Computed properties of Cs2ZnCl4 (P21/m)

Cs2ZnCl4 was modelled from Cs2HgI4 (P21) by replacing I by Cl, then replacing Hg by Zn.

Method
We optimised the atoms and lattice with plane-wave PBEsol in GPAW, keeping the symmetry. We then ran the hybrid HSE06@PBE (GPAW) on the result. For comparison we relaxed it with the machine-learned potential PET-OMat-S.

Computing times, on virtual CPUs of a shared AMD EPYC server
Method | k-points | One run
PBEsol (GPAW) | 4×3×3 | 5.2 min on 4 CPUs
r2SCAN (VASP) | 4×3×3 | not given
HSE06@PBE (GPAW) | 2×2×2 | 3 min on 4 CPUs
PET-OMat-S | n/a | under 1 s on 1 CPU
One run is the wall time to compute the 14-atom cell from scratch, at fixed geometry with those k-points, plus any analysis of its bands, orbitals and charges, which differs between methods.

Structure
The crystal is monoclinic (P21/m). Its primitive cell in POSCAR format:
Cs2ZnCl4
1.0
-2.4302 6.5573 0
0 0 7.2008
9.714 0.0851 0
Cl Cs Zn
8 4 2
Direct
0.0205 0.5066 0.7846
0.4058 0.2574 0.152
0.6614 0.7574 0.4774
0.0205 0.0082 0.7846
0.5942 0.7574 0.848
0.9795 0.0066 0.2154
0.3386 0.2574 0.5226
0.9795 0.5082 0.2154
0.6765 0.2574 0.9078
0.1981 0.7574 0.5327
0.3235 0.7574 0.0922
0.8019 0.2574 0.4673
0.1843 0.2574 0.2742
0.8157 0.7574 0.7258

Properties
Property | Method and value
Band gap (eV) | PBEsol gives 4.54, HSE06@PBE gives 6.07
Formation energy (eV/atom) | PBEsol gives −1.757, PET-OMat-S gives −1.873
Volume per atom (Å³) | PBEsol gives 32.87, PET-OMat-S gives 37.53
Bulk modulus (GPa) | PET-OMat-S gives 6
Harmonic-mean electron mass (m_e) | PBEsol gives 0.431

In PBEsol the gap is direct; the valence edge is mainly Cl p; the conduction edge is mainly Zn s and Cl s.

Experiment
A sample of this composition has been made, with a cell that fits Pnma (Romdhane et al., 2024).

Stability
At 0 K, PET-OMat-S finds no imaginary vibration in a supercell of 56 atoms.